Crystal record: CaLaNi2O5 (P4/mmm)

The starting structure is that of BaTbMn2O5 (P4/nmm), with Mn replaced by Ni, Ba replaced by Ca, and Tb replaced by La.

VASP relaxed the atoms and the lattice in PBE+U, with PBE PAW potentials (O, Ca_pv, Ni_pv, La), a 520 eV cutoff, Gaussian smearing of 0.05 eV, U = 6.2 eV on Ni d and 4×4×3 k-points along the computed cell's own vectors. r2SCAN was run once at that geometry, with no U, from the same starting spins. The spins are collinear and spin–orbit coupling is left out, so no moment has an orbital part. An atom's moment is the part within a sphere round it, so the atoms' moments needn't add up to the cell's. In a test, such moments on V to Ni lay typically 0.2 to 0.4 μB from measured ordered moments. In a test, a search of spin orders like the one below ended with antiparallel spins for three in four known antiferromagnets, and with parallel ones for seven in eight ferromagnets.

Computing times, on virtual CPUs of a shared Intel Xeon server
Method | k-points | Work | Runs | Total CPU time
PBE+U (VASP) | 4×4×3 | 1 cell of 18 atoms, relaxed | 16 | 4.3 h
r2SCAN (VASP) | 4×4×3 | 1 cell of 18 atoms, fixed geometry | 1 | 47 min
A total includes any relaxation, mostly from another method's geometry, and further runs for band edges, spin states, other properties or references, whose cells and meshes can differ.

A machine-learned potential finds that the relaxed structure, once disturbed, distorts and gains about 18 meV per atom or more. In a metal, r2SCAN tends to overstate moments. The PBE+U formation energy is against the pure elements, each relaxed by the same method but with no U on Ni. It includes the fitted corrections of Wang et al. (2021) that the Materials Project uses: −0.687 eV for each O and −2.541 eV for each Ni. In a test on known compounds, such values lay typically 0.05 eV per atom from measured enthalpies, and over 0.18 in one case of ten. It doesn't show whether the crystal is stable against other compounds.

The crystal is tetragonal (P4/mmm). Its 18-atom cell in JSON:
{"lattice_angstrom": [[5.4923, 0.0, 0.0], [0.0, 5.4923, 0.0], [0.0, 0.0, 7.6619]], "species": ["O", "O", "O", "O", "O", "O", "O", "O", "O", "O", "Ca", "Ca", "Ni", "Ni", "Ni", "Ni", "La", "La"], "fractional": [[0.25, 0.75, 0.7055], [0.75, 0.75, 0.7055], [0.25, 0.25, 0.7055], [0.75, 0.25, 0.7055], [0.25, 0.75, 0.2945], [0.75, 0.75, 0.2945], [0.25, 0.25, 0.2945], [0.75, 0.25, 0.2945], [0.0, 0.5, 0.0], [0.5, 0.0, 0.0], [0.0, 0.0, 0.0], [0.5, 0.5, 0.0], [0.0, 0.5, 0.2487], [0.5, 0.0, 0.7513], [0.0, 0.5, 0.7513], [0.5, 0.0, 0.2487], [0.0, 0.0, 0.5], [0.5, 0.5, 0.5]]}

Spin moments in μB, in the same order of atoms:
PBE+U: 0.07 0.07 0.07 0.07 −0.07 −0.07 −0.07 −0.07 0.00 0.00 0.00 0.00 1.55 −1.55 −1.55 1.55 0.00 0.00
r2SCAN: −0.01 −0.01 −0.01 −0.01 0.01 0.01 0.01 0.01 0.00 0.00 0.00 0.00 1.20 −1.20 −1.20 1.20 0.00 0.00

Net spin moment of the 18-atom cell: PBE+U gives 0.00 μB, r2SCAN gives 0.00 μB
Formation energy: PBE+U gives −2.231 eV/atom
Volume: PBE+U gives 12.84 Å³ per atom

In PBE+U the state given has antiparallel spins that cancel, and no gap or one of under 0.1 eV. Its spins started with sizes of 1 μB on Ni. The crystal was first relaxed from a start with parallel spins, and two other patterns of signs were then tried at that geometry. The lower lay 37 meV per atom of Ni below the first state, so it was relaxed in its turn and is the one given. The first had parallel spins, with a net moment of 6.00 μB for this cell. An order that wasn't tried may lie lower. The relaxation kept the symmetry of the atoms and their starting spins. Any distortions of under 0.02 Å were then averaged out. The crystal started in the space group P4/nmm and ended in P4/mmm. That change may belong to this one state at 0 K, and need not be seen in a sample.